Relaxed structures: InGa2Al2Sb5

Films of InGa2Al2Sb5 with (11-20) faces were cut to different thicknesses. Each has the bulk's composition, and bare surfaces. Indices refer to the conventional cell of the ordered crystal (R3m). The in-plane lattice was held at the bulk's, and all atoms relaxed.

InGa2Al2Sb5 (R3m), relaxed in PBEsol:
{"group": "R3m", "cell": {"a": 4.395, "c": 53.762}, "sites": [["Al", "3a", 0, 0, 0.0017], ["Al", "3a", 0, 0, 0.4008], ["Ga", "3a", 0, 0, 0.1978], ["Ga", "3a", 0, 0, 0.7996], ["In", "3a", 0, 0, 0.6001], ["Sb", "3a", 0, 0, 0.0514], ["Sb", "3a", 0, 0, 0.2469], ["Sb", "3a", 0, 0, 0.4504], ["Sb", "3a", 0, 0, 0.6525], ["Sb", "3a", 0, 0, 0.8488]]}

The (11-20) surface of InGa2Al2Sb5 (R3m), 4.4 Å film, relaxed in PBEsol:
20
Lattice="18.0994 0 0 -1.0672 7.537 0 0 0 15.1976" pbc="T T F"
Sb 4.56 1.796 6.05
Sb 15.045 3.147 6.239
Sb 0.076 6.145 6.215
Sb 11.867 0.181 6.267
Sb 7.63 4.784 6.268
Ga 6.802 2.478 7.254
Ga 9.943 5.46 7.333
In 2.53 7.009 7.3
Al 14.173 0.9 7.363
Al 17.325 3.902 7.364
Al 17.859 0.133 7.834
Al 13.639 4.669 7.835
Ga 10.477 1.691 7.864
In 3.064 3.24 7.898
Ga 6.269 6.246 7.943
Sb 8.164 1.015 8.929
Sb 11.334 3.949 8.93
Sb 0.609 2.377 8.982
Sb 14.512 6.915 8.959
Sb 4.026 5.564 9.147

The (11-20) surface of InGa2Al2Sb5 (R3m), 6.6 Å film, relaxed in PBEsol:
30
Lattice="18.0994 0 0 -1.0672 7.537 0 0 0 17.3952" pbc="T T F"
Sb 4.392 1.999 6.09
Sb 11.638 0.409 6.285
Sb 14.828 3.389 6.274
Sb 7.489 4.924 6.284
Sb -0.182 6.382 6.264
In 2.514 6.961 6.842
Al 14.129 0.94 7.015
Ga 6.837 2.446 6.952
Al 17.31 3.919 7.029
Ga 9.967 5.47 6.985
Sb 8.188 0.967 8.698
Ga 10.858 1.326 8.698
Sb 0.632 2.391 8.698
In 3.487 2.756 8.698
Sb 11.346 3.981 8.698
Al 14.029 4.277 8.698
Sb 4.063 5.523 8.698
Ga 6.731 5.828 8.698
Sb 14.463 6.956 8.698
Al -0.951 7.257 8.698
Al 14.129 0.94 10.38
Ga 6.837 2.446 10.444
Al 17.31 3.919 10.366
Ga 9.967 5.47 10.41
In 2.514 6.961 10.553
Sb 11.638 0.409 11.11
Sb 14.828 3.389 11.122
Sb 7.489 4.924 11.111
Sb -0.182 6.382 11.131
Sb 4.392 1.999 11.306

The (11-20) surface of InGa2Al2Sb5 (R3m), 8.8 Å film, relaxed in PBEsol:
40
Lattice="18.0994 0 0 -1.0672 7.537 0 0 0 19.5928" pbc="T T F"
Sb 4.433 1.966 5.949
Sb 14.808 3.38 6.246
Sb -0.182 6.381 6.231
Sb 11.667 0.393 6.289
Sb 7.476 4.936 6.285
In 2.467 7.042 6.944
Ga 6.782 2.494 7.031
Al 17.229 3.983 7.141
Ga 9.908 5.517 7.115
Al 14.101 0.988 7.159
In 3.366 2.872 8.416
Ga 10.764 1.407 8.589
Al 13.93 4.366 8.573
Ga 6.595 5.939 8.597
Al -0.99 7.354 8.583
Sb 8.127 1.037 8.772
Sb 0.567 2.464 8.763
Sb 11.274 4.031 8.795
Sb 3.967 5.586 8.79
Sb 14.449 7.003 8.8
Sb 11.807 0.262 10.798
Sb 4.501 1.817 10.803
Sb 14.982 3.235 10.793
Sb 7.594 4.805 10.821
Sb 0.033 6.232 10.829
Al 14.464 0.597 11.02
Ga 7.129 2.171 10.996
Al -0.456 3.585 11.009
Ga 10.231 5.176 11.004
In 2.832 6.641 11.177
Al 13.568 4.757 12.433
Al 17.763 0.215 12.452
Ga 10.441 1.749 12.478
In 3.001 3.273 12.649
Ga 6.249 6.262 12.561
Sb 8.009 1.168 13.307
Sb 11.133 4.162 13.304
Sb 14.275 7.148 13.347
Sb 0.351 2.612 13.362
Sb 3.9 5.735 13.644
